Relaxed structures: HfZrNb2O8

Biaxial strain was applied to HfZrNb2O8 in the (001) plane. Positive strain is tensile. Indices refer to the conventional cell of the ordered crystal (Pmm2). On the tetragonal axes of the simpler crystal in which Zr and Hf aren't told apart, (001) is of the type {001}. The atoms and the rest of the lattice relaxed, so that the only stress is the imposed one.

HfZrNb2O8 (Pmm2), -1% biaxial strain in the (001) plane, relaxed in PBEsol (VASP):
{"group": "Pmm2", "cell": {"a": 3.517, "b": 7.012, "c": 5.096}, "sites": [["Hf", "1a", 0, 0, 0.0039], ["Nb", "2h", 0.5, 0.2555, 0.4985], ["O", "1c", 0.5, 0, 0.3219], ["O", "1c", 0.5, 0, 0.8095], ["O", "1d", 0.5, 0.5, 0.2768], ["O", "1d", 0.5, 0.5, 0.7728], ["O", "2g", 0, 0.2423, 0.7002], ["O", "2g", 0, 0.2502, 0.2114], ["Zr", "1b", 0, 0.5, 0.9947]]}

HfZrNb2O8 (Pmm2), -0.5% biaxial strain in the (001) plane, relaxed in PBEsol (VASP):
{"group": "Pmm2", "cell": {"a": 3.535, "b": 7.047, "c": 5.078}, "sites": [["Hf", "1a", 0, 0, 0.0031], ["Nb", "2h", 0.5, 0.2545, 0.4988], ["O", "1c", 0.5, 0, 0.3199], ["O", "1c", 0.5, 0, 0.8079], ["O", "1d", 0.5, 0.5, 0.2801], ["O", "1d", 0.5, 0.5, 0.7746], ["O", "2g", 0, 0.2428, 0.6998], ["O", "2g", 0, 0.2499, 0.2108], ["Zr", "1b", 0, 0.5, 0.9955]]}

HfZrNb2O8 (Pmm2), +0.5% biaxial strain in the (001) plane, relaxed in PBEsol (VASP):
{"group": "Pmm2", "cell": {"a": 3.57, "b": 7.118, "c": 5.047}, "sites": [["Hf", "1a", 0, 0, 0.0019], ["Nb", "2h", 0.5, 0.253, 0.4993], ["O", "1c", 0.5, 0, 0.3166], ["O", "1c", 0.5, 0, 0.8055], ["O", "1d", 0.5, 0.5, 0.2859], ["O", "1d", 0.5, 0.5, 0.7781], ["O", "2g", 0, 0.2434, 0.6988], ["O", "2g", 0, 0.2495, 0.2095], ["Zr", "1b", 0, 0.5, 0.9968]]}

HfZrNb2O8 (Pmm2), +1% biaxial strain in the (001) plane, relaxed in PBEsol (VASP):
{"group": "Pmm2", "cell": {"a": 3.588, "b": 7.154, "c": 5.031}, "sites": [["Hf", "1a", 0, 0, 0.0011], ["Nb", "2h", 0.5, 0.2521, 0.4996], ["O", "1c", 0.5, 0, 0.3137], ["O", "1c", 0.5, 0, 0.8034], ["O", "1d", 0.5, 0.5, 0.2897], ["O", "1d", 0.5, 0.5, 0.7806], ["O", "2g", 0, 0.2439, 0.6983], ["O", "2g", 0, 0.2493, 0.209], ["Zr", "1b", 0, 0.5, 0.9977]]}

HfZrNb2O8 (Pmm2), +1% biaxial strain in the (001) plane, other dimensions held, relaxed in PBEsol (VASP):
{"group": "Pmm2", "cell": {"a": 3.588, "b": 7.154, "c": 5.061}, "sites": [["Hf", "1a", 0, 0, 0.0015], ["Nb", "2h", 0.5, 0.2527, 0.4995], ["O", "1c", 0.5, 0, 0.3181], ["O", "1c", 0.5, 0, 0.8073], ["O", "1d", 0.5, 0.5, 0.2891], ["O", "1d", 0.5, 0.5, 0.7808], ["O", "2g", 0, 0.2434, 0.6964], ["O", "2g", 0, 0.2494, 0.2071], ["Zr", "1b", 0, 0.5, 0.9972]]}
